Relaxed structures: GaS

In GaS, one S atom in 16 was replaced by Mo, Ru or Rh. All runs used one cell of 32 atoms, in which the atoms and the lattice relaxed.

Mo substituting for S in GaS (P63/mmc), 1 in 16, spin-polarized, relaxed in r2SCAN+rVV10:
{"group": "P3m1", "cell": {"a": 7.155, "c": 15.13}, "sites": [["Ga", "1b", "1/3", "2/3", 0.1671], ["Ga", "1b", "1/3", "2/3", 0.3275], ["Ga", "1b", "1/3", "2/3", 0.6791], ["Ga", "1b", "1/3", "2/3", 0.8437], ["Ga", "3d", 0.3024, 0.1512, 0.1655], ["Ga", "3d", 0.329, 0.1645, 0.3271], ["Ga", "3d", 0.3346, 0.1673, 0.6724], ["Ga", "3d", 0.3383, 0.1692, 0.8329], ["Mo", "1a", 0, 0, 0.0382], ["S", "1a", 0, 0, 0.4033], ["S", "1c", "2/3", "1/3", 0.6018], ["S", "1c", "2/3", "1/3", 0.9067], ["S", "3d", 0.1604, 0.3208, 0.9093], ["S", "3d", 0.1686, 0.3373, 0.6054], ["S", "3d", 0.5003, 0.0007, 0.398], ["S", "3d", 0.5012, 0.0023, 0.1004]]}

Mo substituting for S in GaS (P63/mmc), 1 in 16, spin-polarized, relaxed in rVV10:
{"group": "P3m1", "cell": {"a": 7.318, "c": 15.099}, "sites": [["Ga", "1b", "1/3", "2/3", 0.1668], ["Ga", "1b", "1/3", "2/3", 0.3303], ["Ga", "1b", "1/3", "2/3", 0.6764], ["Ga", "1b", "1/3", "2/3", 0.8456], ["Ga", "3d", 0.3024, 0.1512, 0.1646], ["Ga", "3d", 0.3292, 0.1646, 0.3297], ["Ga", "3d", 0.3344, 0.1672, 0.6691], ["Ga", "3d", 0.3386, 0.1693, 0.8329], ["Mo", "1a", 0, 0, 0.0365], ["S", "1a", 0, 0, 0.4071], ["S", "1c", "2/3", "1/3", 0.5978], ["S", "1c", "2/3", "1/3", 0.9079], ["S", "3d", 0.1587, 0.3174, 0.9117], ["S", "3d", 0.1686, 0.3372, 0.6014], ["S", "3d", 0.5003, 0.0005, 0.4016], ["S", "3d", 0.5009, 0.0019, 0.0994]]}

Ru substituting for S in GaS (P63/mmc), 1 in 16, spin-polarized, relaxed in r2SCAN+rVV10:
{"group": "P3m1", "cell": {"a": 7.142, "c": 15.023}, "sites": [["Ga", "1b", "1/3", "2/3", 0.1642], ["Ga", "1b", "1/3", "2/3", 0.3252], ["Ga", "1b", "1/3", "2/3", 0.6806], ["Ga", "1b", "1/3", "2/3", 0.8458], ["Ga", "3d", 0.2991, 0.1496, 0.1618], ["Ga", "3d", 0.3269, 0.1635, 0.3244], ["Ga", "3d", 0.3336, 0.1668, 0.6743], ["Ga", "3d", 0.3361, 0.1681, 0.8358], ["Ru", "1a", 0, 0, 0.0482], ["S", "1a", 0, 0, 0.4024], ["S", "1c", "2/3", "1/3", 0.6035], ["S", "1c", "2/3", "1/3", 0.9084], ["S", "3d", 0.1612, 0.3223, 0.9125], ["S", "3d", 0.1687, 0.3374, 0.6059], ["S", "3d", 0.5009, 0.0018, 0.3953], ["S", "3d", 0.5012, 0.0023, 0.0972]]}

Ru substituting for S in GaS (P63/mmc), 1 in 16, spin-polarized, relaxed in rVV10:
{"group": "P3m1", "cell": {"a": 7.311, "c": 14.932}, "sites": [["Ga", "1b", "1/3", "2/3", 0.1639], ["Ga", "1b", "1/3", "2/3", 0.3288], ["Ga", "1b", "1/3", "2/3", 0.6778], ["Ga", "1b", "1/3", "2/3", 0.848], ["Ga", "3d", 0.2969, 0.1484, 0.1602], ["Ga", "3d", 0.3272, 0.1636, 0.3271], ["Ga", "3d", 0.3339, 0.167, 0.6706], ["Ga", "3d", 0.3366, 0.1683, 0.8361], ["Ru", "1a", 0, 0, 0.0458], ["S", "1a", 0, 0, 0.4066], ["S", "1c", "2/3", "1/3", 0.5985], ["S", "1c", "2/3", "1/3", 0.91], ["S", "3d", 0.1597, 0.3194, 0.9147], ["S", "3d", 0.1688, 0.3376, 0.6016], ["S", "3d", 0.501, 0.002, 0.3994], ["S", "3d", 0.5011, 0.0022, 0.0973]]}

Rh substituting for S in GaS (P63/mmc), 1 in 16, relaxed in r2SCAN+rVV10:
{"group": "P3m1", "cell": {"a": 7.206, "c": 14.623}, "sites": [["Ga", "1b", "1/3", "2/3", 0.1625], ["Ga", "1b", "1/3", "2/3", 0.3277], ["Ga", "1b", "1/3", "2/3", 0.6814], ["Ga", "1b", "1/3", "2/3", 0.8518], ["Ga", "3d", 0.2917, 0.1458, 0.1537], ["Ga", "3d", 0.3261, 0.1631, 0.3223], ["Ga", "3d", 0.3349, 0.1675, 0.673], ["Ga", "3d", 0.3359, 0.168, 0.8389], ["Rh", "1a", 0, 0, 0.0489], ["S", "1a", 0, 0, 0.4022], ["S", "1c", "2/3", "1/3", 0.6], ["S", "1c", "2/3", "1/3", 0.912], ["S", "3d", 0.1595, 0.319, 0.9165], ["S", "3d", 0.169, 0.338, 0.6043], ["S", "3d", 0.5016, 0.0031, 0.101], ["S", "3d", 0.5019, 0.0038, 0.3948]]}

Rh substituting for S in GaS (P63/mmc), 1 in 16, relaxed in rVV10:
{"group": "P3m1", "cell": {"a": 7.359, "c": 14.693}, "sites": [["Ga", "1b", "1/3", "2/3", 0.1631], ["Ga", "1b", "1/3", "2/3", 0.3307], ["Ga", "1b", "1/3", "2/3", 0.678], ["Ga", "1b", "1/3", "2/3", 0.8512], ["Ga", "3d", 0.2945, 0.1473, 0.1543], ["Ga", "3d", 0.3273, 0.1636, 0.3254], ["Ga", "3d", 0.3349, 0.1675, 0.67], ["Ga", "3d", 0.336, 0.168, 0.8381], ["Rh", "1a", 0, 0, 0.0497], ["S", "1a", 0, 0, 0.4055], ["S", "1c", "2/3", "1/3", 0.5965], ["S", "1c", "2/3", "1/3", 0.912], ["S", "3d", 0.159, 0.318, 0.9167], ["S", "3d", 0.1688, 0.3376, 0.6007], ["S", "3d", 0.5011, 0.0023, 0.1001], ["S", "3d", 0.5016, 0.0031, 0.3991]]}
